Monoclinic Y2IrNi from first principles

The starting structure is a calculated one from the Open Quantum Materials Database.

Our DFT code relaxed the cell in r2SCAN, with our DFT code's soft PAW datasets, plane waves to 500 eV, Gaussian smearing of 0.1 eV. That geometry also served for the hybrid HSE06 (our DFT code) and the hybrid HISS+SOC (our DFT code). A copy was also relaxed with PBEsol (our DFT code).

Computing times, on virtual CPUs of a shared AMD EPYC server
Method | k-points | One run
r2SCAN (our DFT code) | 7×9×5 | 94 s on 1 CPU
r2SCAN (VASP) | 7×9×5 | not given
PBEsol (our DFT code) | 7×9×5 | 54 s on 1 CPU
TM (VASP) | 7×9×5 | not given
r2SCAN+rVV10 (our DFT code) | 7×9×5 | 60 s on 1 CPU
HSE06 (our DFT code) | 7×9×5 | 2.6 min on 8 CPUs
HISS+SOC (our DFT code) | 7×9×5 | 4.1 min on 16 CPUs
One run is the wall time to compute the 8-atom cell from scratch, at fixed geometry with those k-points, plus any analysis of its bands, orbitals and charges, which differs between methods.

The properties listed below are for a state with no moment on Ni. HSE06 tends to make a metal's bands too wide and its moments too large, so a GGA is often nearer to measurement. HISS+SOC tends to make a metal's bands too wide and its moments too large, so a GGA is often nearer to measurement. HISS is a doubly range-separated hybrid on PBE, with exact exchange only at middle range. The density of states is a broadened average over interpolated bands, and can be 20% or more from the value at the Fermi level itself.

data_Y2IrNi
_symmetry_space_group_name_H-M 'P21/m'
_symmetry_Int_Tables_number 11
_cell_length_a 5.616
_cell_length_b 4.068
_cell_length_c 7.774
_cell_angle_alpha 90
_cell_angle_beta 110.26
_cell_angle_gamma 90
loop_
_atom_site_label
_atom_site_fract_x
_atom_site_fract_y
_atom_site_fract_z
Ni1 0.3539 0.25 0.2116
Y1 0.2124 0.75 0.4316
Y2 0.7849 0.25 0.0746
Ir1 0.358 0.25 0.7161

At 0 K, PBEsol finds no imaginary vibration at the zone centre.

Property | Method and value
Formation energy (eV/atom) | r2SCAN gives −0.682, PBEsol gives −0.619
Volume per atom (Å³) | r2SCAN gives 20.83, PBEsol gives 20.18
Bulk modulus (GPa) | PBEsol gives 99
Density of states at E_F (states/eV per atom) | r2SCAN gives 0.55, HSE06 gives 0.43, PBEsol gives 0.59, HISS+SOC gives 0.43
Shear modulus (GPa) | PBEsol gives 36
Debye temperature from elasticity (K) | PBEsol gives 247
Highest phonon at Γ (cm⁻¹) | PBEsol gives 193

It has no band gap in r2SCAN. It has none in HSE06 or HISS+SOC either.